Computed properties of Hg4Se2TeS (P3m1)

This crystal was modelled from Zn2SeTe (P3m1; itself made from ZnTe by substitution) by replacing Zn by Hg, then making a 1 + 1 superlattice of Te and S (0001) planes.

The geometry is from PBE (VASP, 450 eV cutoff) under symmetry constraints. Values from the machine-learned potential MACE-MPA-0 follow a separate relaxation.

Computing times, on virtual CPUs of a shared server
Method | k-points | One run
PBE (VASP) | 7×7×2 | not given
r2SCAN (VASP) | 7×7×2 | not given
HSE06 (PySCF) | 4×4×1 | 45 min on 1 CPU
MACE-MPA-0 | n/a | under 1 s on 1 CPU
One run is the wall time to compute the 8-atom cell from scratch, at fixed geometry with those k-points, plus any analysis of its bands, orbitals and charges, which differs between methods.

The formation energy's elemental references include the S8 molecule.

{"space_group": "P3m1 (No. 156)", "abc_angstrom": [4.454, 4.454, 14.594], "angles": [90, 90, 120], "sites": [["Hg", "1b", 0.3333, 0.6667, 0.0139], ["Hg", "1b", 0.3333, 0.6667, 0.4891], ["Hg", "1c", 0.6667, 0.3333, 0.2604], ["Hg", "1c", 0.6667, 0.3333, 0.7379], ["Se", "1b", 0.3333, 0.6667, 0.1987], ["Se", "1b", 0.3333, 0.6667, 0.676], ["S", "1c", 0.6667, 0.3333, 0.4391], ["Te", "1c", 0.6667, 0.3333, 0.9349]]}

Property | Method and value
Formation energy (eV/atom) | PBE gives −0.149, MACE-MPA-0 gives −0.171
Volume per atom (Å³) | PBE gives 31.34, MACE-MPA-0 gives 31.54
Bulk modulus (GPa) | MACE-MPA-0 gives 39

It has no band gap in PBE. The force field Stillinger-Weber disagrees on the volume per atom, giving 28.59 Å³.

At 0 K, MACE-MPA-0 finds no imaginary vibration in a supercell of 32 atoms.